Crystal record: Rb2TeO4 (I-42m)

The starting structure is a calculated one from the Alexandria database (agm003440303).

Our DFT code relaxed the cell in r2SCAN, with our DFT code's soft PAW datasets, plane waves to 500 eV, Gaussian smearing of 0.02 eV. That geometry also served for the hybrid HSE06 (VASP). A copy was also relaxed with PBEsol (VASP).

Computing times, on virtual CPUs of a shared AMD EPYC server
Method | k-points | One run
r2SCAN (our DFT code) | 5×5×5 | 37 s on 1 CPU
PBEsol (VASP) | 5×5×5 | not given
r2SCAN+D3(BJ)-ATM (our DFT code) | 5×5×5 | 65 s on 1 CPU
SCAN+rVV10 (VASP) | 5×5×5 | not given
HSE12s (our DFT code) | 3×3×3 | 34 s on 1 CPU
HSE06 (VASP) | 3×3×3 | not given
HSE06+BSE (VASP) | 5×5×5 | not given
One run is the wall time to compute the 7-atom cell from scratch, at fixed geometry with those k-points, plus any analysis of its bands, orbitals and charges, which differs between methods. The time of a method with +BSE in its name includes its semilocal bands and screening, but not the run whose gap it borrows.

Spin-orbit coupling is left out of the properties listed below, though the crystal holds Te.

The crystal is tetragonal (I-42m). Its primitive cell in extended XYZ format, in Å:
7
Lattice="-3.3434 3.3434 4.6253 3.3434 -3.3434 4.6253 3.3434 3.3434 -4.6253" pbc="T T T"
O 1.062 1.062 1.032
O -2.281 2.281 3.593
O 2.281 2.281 5.657
O 2.281 -2.281 3.593
Rb 0 3.343 2.313
Rb 3.343 0 2.313
Te 0 0 0

Rb has 4 O at 2.82 Å; Te has 4 O at 1.82 Å.

Property | Method and value
Band gap (eV) | r2SCAN gives 3.72, HSE06 gives 4.85, PBEsol gives 2.99
Formation energy (eV/atom) | r2SCAN gives −1.452, PBEsol gives −1.408
Volume per atom (Å³) | r2SCAN gives 29.54, PBEsol gives 29.26
Mean static permittivity | r2SCAN gives 4.1, PBEsol gives 4.2
Bulk modulus (GPa) | PBEsol gives 16
Harmonic-mean electron mass (m_e) | r2SCAN gives 0.753, PBEsol gives 0.813

In r2SCAN the gap is nearly direct; the valence edge is mainly O p; the conduction edge is mainly Rb s and O p. Excitons were added by the Bethe-Salpeter equation (HSE06+BSE, in VASP), on PBEsol bands moved rigidly to the gap of HSE06. In tests, such excitons' binding energies lay up to 35% above those of published calculations. The ions are held still. In a polar crystal their screening weakens the real binding, at times severalfold if it is well under 1 eV. HSE06's gap is often 1 to 3 eV too narrow in a wide-gap crystal, and about 1 eV in a thin film, which puts the excitons too low by as much, and an index up to 15% too high. In HSE06+BSE, the lowest direct exciton's binding energy is 3.20 eV and the lowest bright exciton's energy is 2.81 eV. The binding energy counts from the smallest direct gap, and that exciton is dark or weak.

At 0 K, r2SCAN finds no imaginary vibration at the zone centre, though the machine-learned potential SevenNet-0+D3(BJ) finds a vibration that is very soft or unstable.